Tetragonal Ni5AgSe from first principles

This crystal was derived from Pd5AgSe (P4/mmm) by replacing Pd by Ni.

Our DFT code relaxed the cell in r2SCAN, with our DFT code's soft PAW datasets, plane waves to 500 eV, Gaussian smearing of 0.1 eV. A copy was also relaxed with the hybrid HSE06 (our DFT code), PBEsol (our DFT code) and the machine-learned potential SevenNet-0.

Computing times, on virtual CPUs of a shared AMD EPYC server
Method | k-points | One run
r2SCAN (our DFT code) | 10×10×5 | 58 s on 1 CPU
r2SCAN (VASP) | 10×10×5 | not given
PBEsol (our DFT code) | 10×10×5 | 37 s on 1 CPU
r2SCAN+rVV10 (our DFT code) | 10×10×5 | 34 s on 1 CPU
HSE06 (our DFT code) | 8×8×4 | 75 s on 4 CPUs
HISS (our DFT code) | 8×8×4 | 55 s on 4 CPUs
SevenNet-0 | n/a | under 1 s on 1 CPU
PBEsol+DMFT (w2dynamics) | 14×14×8 | not given
One run is the wall time to compute the 7-atom cell from scratch, at fixed geometry with those k-points, plus any analysis of its bands, orbitals and charges, which differs between methods. DMFT's k-points and times are for primitive cells, which can have fewer atoms, and one run covers its bands and all the iterations of its loop.

The properties listed below are for a state with no moment on Ni. HSE06 tends to make a metal's bands too wide and its moments too large, so a GGA is often nearer to measurement. The density of states is a broadened average over interpolated bands, and can be 20% or more from the value at the Fermi level itself.

data_Ni5AgSe
_symmetry_space_group_name_H-M 'P4/mmm'
_symmetry_Int_Tables_number 123
_cell_length_a 3.651
_cell_length_b 3.651
_cell_length_c 6.653
_cell_angle_alpha 90
_cell_angle_beta 90
_cell_angle_gamma 90
loop_
_atom_site_label
_atom_site_fract_x
_atom_site_fract_y
_atom_site_fract_z
Se1 0 0 0.5
Ni1 0 0 0
Ni2 0 0.5 0.2789
Ag1 0.5 0.5 0

Formation energy (eV/atom): r2SCAN gives 0.146, HSE06 gives 0.146, PBEsol gives 0.083, SevenNet-0 gives 0.069
Volume per atom (Å³): r2SCAN gives 12.67, HSE06 gives 12.64, PBEsol gives 12.45, SevenNet-0 gives 12.67
Bulk modulus (GPa): PBEsol gives 178, SevenNet-0 gives 144
Density of states at E_F (states/eV per atom): r2SCAN gives 0.99, HSE06 gives 0.50, PBEsol gives 0.93
Shear modulus (GPa): PBEsol gives 54, SevenNet-0 gives 43
Debye temperature from elasticity (K): PBEsol gives 350, SevenNet-0 gives 313
Highest phonon at Γ (cm⁻¹): PBEsol gives 269, SevenNet-0 gives 238

It has no band gap in r2SCAN, and the states at the Fermi level are mainly Ni d. It has none in HSE06 or HISS either. Dynamical mean-field theory (PBEsol+DMFT in w2dynamics; U = 8.5 eV and J = 0.93 eV on Ni d; a static U of 3 eV on Se p) describes the paramagnet at 600 K. Such results depend on U and J, and some true Mott insulators stay metals. The paramagnet is a Fermi liquid. It has a mass enhancement of 1.9 and no large unscreened d moment.

At 0 K, PBEsol finds no imaginary vibration at the zone centre. In r2SCAN it is unstable against its elements.